Computed properties of Li2In3Sn2Pb (Pmmm)

This crystal was derived from Na2In3Pb3 (Pmmm; itself made from NaPb3 by substitution) by replacing 66.7% of the Pb by Sn in an ordered pattern, then replacing Na by Li.

Method
The geometry is from PBE (GPAW, 550 eV cutoff) under symmetry constraints. Values from the machine-learned potential PET-MAD-S 1.6 follow a separate relaxation.

Computing times, on virtual CPUs of a shared server
Method | k-points | One run
PBE (GPAW) | 8×8×4 | 2.1 min on 6 CPUs
PET-MAD-S 1.6 | n/a | under 1 s on 1 CPU
One run is the wall time to compute the 8-atom cell from scratch, at fixed geometry with those k-points, plus any analysis of its bands, orbitals and charges, which differs between methods.

The density of states is a broadened average over interpolated bands, and can be 20% or more from the value at the Fermi level itself.

Structure
data_Li2In3Sn2Pb
_symmetry_space_group_name_H-M 'Pmmm'
_symmetry_Int_Tables_number 47
_cell_length_a 4.518
_cell_length_b 4.705
_cell_length_c 9.387
_cell_angle_alpha 90
_cell_angle_beta 90
_cell_angle_gamma 90
loop_
_atom_site_label
_atom_site_fract_x
_atom_site_fract_y
_atom_site_fract_z
Li1 0 0 0.2416
In1 0.5 0.5 0.2459
In2 0 0.5 0
Sn1 0.5 0 0
Sn2 0 0.5 0.5
Pb1 0.5 0 0.5

Stability
At 0 K, PET-MAD-S 1.6 finds a vibration that is very soft or unstable.

Properties
Property | Method and value
Formation energy (eV/atom) | PBE gives −0.139, PET-MAD-S 1.6 gives −0.150
Volume per atom (Å³) | PBE gives 24.94, PET-MAD-S 1.6 gives 24.25
Bulk modulus (GPa) | PET-MAD-S 1.6 gives 41
Density of states at E_F (states/eV per atom) | PBE gives 0.45

It has no band gap in PBE.